Relaxed structures: Li5MnPt6

In Li5MnPt6, the spins of the Mn atoms were started parallel, alternating in sign from one plane of Mn to the next, or absent. Indices refer to the conventional cell of the ordered crystal (Immm). On the tetragonal axes of the simpler crystal in which Li and Mn aren't told apart, (001) is of the type {110} and (110) is of the type {111}. The atoms, the lattice and the sizes of the moments relaxed in each state.

Li5MnPt6 (Immm), spins ferromagnetic, relaxed in PBEsol:
{"group": "Immm", "cell": {"a": 3.875, "b": 7.305, "c": 11.393}, "sites": [["Li", "2a", 0, 0, 0], ["Li", "4i", 0, 0, 0.3262], ["Li", "4j", 0, 0.5, 0.3397], ["Mn", "2d", 0, 0.5, 0], ["Pt", "4h", 0, 0.2341, 0.5], ["Pt", "8l", 0, 0.259, 0.1684]]}

Li5MnPt6 (Immm), spins alternating (001) planes, relaxed in PBEsol:
{"group": "Immm", "cell": {"a": 3.88, "b": 7.28, "c": 11.41}, "sites": [["Li", "2a", 0, 0, 0], ["Li", "4i", 0, 0, 0.3262], ["Li", "4j", 0, 0.5, 0.3398], ["Mn", "2d", 0, 0.5, 0], ["Pt", "4h", 0, 0.2346, 0.5], ["Pt", "8l", 0, 0.2595, 0.1686]]}

Li5MnPt6 (started in Immm), spins alternating (110) planes, relaxed in PBEsol:
{"group": "C2/m", "cell": {"a": 8.243, "b": 11.4, "c": 3.882, "beta": 118.02}, "sites": [["Li", "2a", 0, 0, 0], ["Li", "4g", 0, 0.3262, 0], ["Li", "4h", 0, 0.1602, 0.5], ["Mn", "2d", 0, 0.5, 0.5], ["Pt", "4i", 0.2337, 0.5, 0.2332], ["Pt", "8j", 0.241, 0.3318, 0.7417]]}

Li5MnPt6 (Immm), no spin, relaxed in PBEsol:
{"group": "Immm", "cell": {"a": 3.882, "b": 7.139, "c": 11.399}, "sites": [["Li", "2a", 0, 0, 0], ["Li", "4i", 0, 0, 0.3237], ["Li", "4j", 0, 0.5, 0.3443], ["Mn", "2d", 0, 0.5, 0], ["Pt", "4h", 0, 0.2213, 0.5], ["Pt", "8l", 0, 0.2656, 0.168]]}
